Relaxed structures: Co3Si

Films of Co3Si with (101) faces were cut to different thicknesses. Each has the bulk's composition, and bare surfaces. The in-plane lattice was held at the bulk's, and all atoms relaxed.

Co3Si (I4/mcm), spin-polarized, relaxed in PBEsol:
{"group": "I4/mcm", "cell": {"a": 4.763, "c": 7.244}, "sites": [["Co", "4a", 0, 0, 0.25], ["Co", "8h", 0.2019, 0.2981, 0.5], ["Si", "4b", 0, 0.5, 0.25]]}

Co3Si (I4/mcm), spin-polarized, relaxed in r2SCAN (doubtful):
{"group": "I4/mcm", "cell": {"a": 4.795, "c": 7.308}, "sites": [["Co", "4a", 0, 0, 0.25], ["Co", "8h", 0.21, 0.29, 0.5], ["Si", "4b", 0, 0.5, 0.25]]}

The (101) surface of Co3Si (I4/mcm), 4.0 Å film, spin-polarized, relaxed in PBEsol:
8
Lattice="4.946 0.0004 0 -2.2943 4.1747 0 0 0 15.3723" pbc="T T F"
Si 2.428 1.334 6.642
Co -0.044 1.335 6.718
Co -1.191 3.422 6.718
Co 1.276 3.419 6.74
Co 3.671 2.017 8.633
Co 1.191 2.014 8.654
Co 0.044 4.101 8.654
Si 2.518 4.102 8.731

The (101) surface of Co3Si (I4/mcm), 4.0 Å film, spin-polarized, relaxed in r2SCAN (doubtful):
8
Lattice="4.9849 0.0035 0 -2.3097 4.2027 0 0 0 15.3723" pbc="T T F"
Si 2.465 1.355 6.546
Co -0.015 1.361 6.678
Co -1.169 3.461 6.678
Co 1.327 3.465 6.76
Co 3.662 2.013 8.612
Co 1.173 2.013 8.694
Co 0.018 4.113 8.694
Si 2.523 4.123 8.827

The (101) surface of Co3Si (I4/mcm), 6.0 Å film, spin-polarized, relaxed in PBEsol:
12
Lattice="4.946 0.0004 0 -2.2943 4.1747 0 0 0 17.3625" pbc="T T F"
Co -0.058 1.285 6.706
Si 2.416 1.284 6.698
Co -1.204 3.37 6.706
Co 1.275 3.375 6.716
Co 1.166 1.956 8.681
Co 3.639 1.956 8.681
Co 0.019 4.044 8.681
Si 2.492 4.044 8.681
Co 1.057 0.537 10.647
Co 3.535 0.542 10.656
Si -0.084 2.628 10.664
Co 2.389 2.627 10.656

The (101) surface of Co3Si (I4/mcm), 6.0 Å film, spin-polarized, relaxed in r2SCAN:
12
Lattice="4.9849 0.0035 0 -2.3097 4.2027 0 0 0 17.3625" pbc="T T F"
Co 1.271 3.391 6.64
Co -0.058 1.299 6.658
Si 2.434 1.294 6.694
Co -1.207 3.39 6.658
Co 1.176 1.971 8.681
Co 3.669 1.972 8.681
Co 0.021 4.072 8.681
Si 2.514 4.074 8.681
Co 1.082 0.551 10.722
Co 3.56 0.552 10.705
Si -0.082 2.647 10.669
Co 2.411 2.642 10.705

The (101) surface of Co3Si (I4/mcm), 8.0 Å film, spin-polarized, relaxed in PBEsol:
16
Lattice="4.946 0.0004 0 -2.2943 4.1747 0 0 0 19.3528" pbc="T T F"
Si 2.796 1.053 6.52
Co -0.787 3.111 6.478
Co 0.353 1.047 6.837
Co 1.678 3.152 6.826
Co 3.57 2 8.529
Co -0.128 4.132 8.495
Si 2.516 4.082 8.794
Co 1.137 2.087 8.876
Co 3.452 0.436 10.477
Si -0.221 2.615 10.559
Co 1.019 0.522 10.824
Co 2.423 2.565 10.857
Co -0.71 1.475 12.516
Co 0.617 3.545 12.527
Si 1.794 1.47 12.833
Co -1.864 3.586 12.874

The (101) surface of Co3Si (I4/mcm), 8.0 Å film, spin-polarized, relaxed in r2SCAN (doubtful):
16
Lattice="4.9849 0.0035 0 -2.3097 4.2027 0 0 0 19.3528" pbc="T T F"
Si 2.955 0.937 6.464
Co -0.6 2.99 6.493
Co 0.489 0.881 6.787
Co 1.875 3.039 6.791
Co 3.609 1.969 8.512
Co -0.055 4.105 8.521
Co 1.12 2.01 8.848
Si 2.559 4.042 8.782
Co 3.507 0.533 10.505
Si -0.241 2.704 10.57
Co 1.019 0.574 10.841
Co 2.373 2.641 10.832
Co -0.846 1.658 12.566
Co 0.442 3.707 12.562
Si 1.673 1.606 12.889
Co 2.917 3.756 12.86
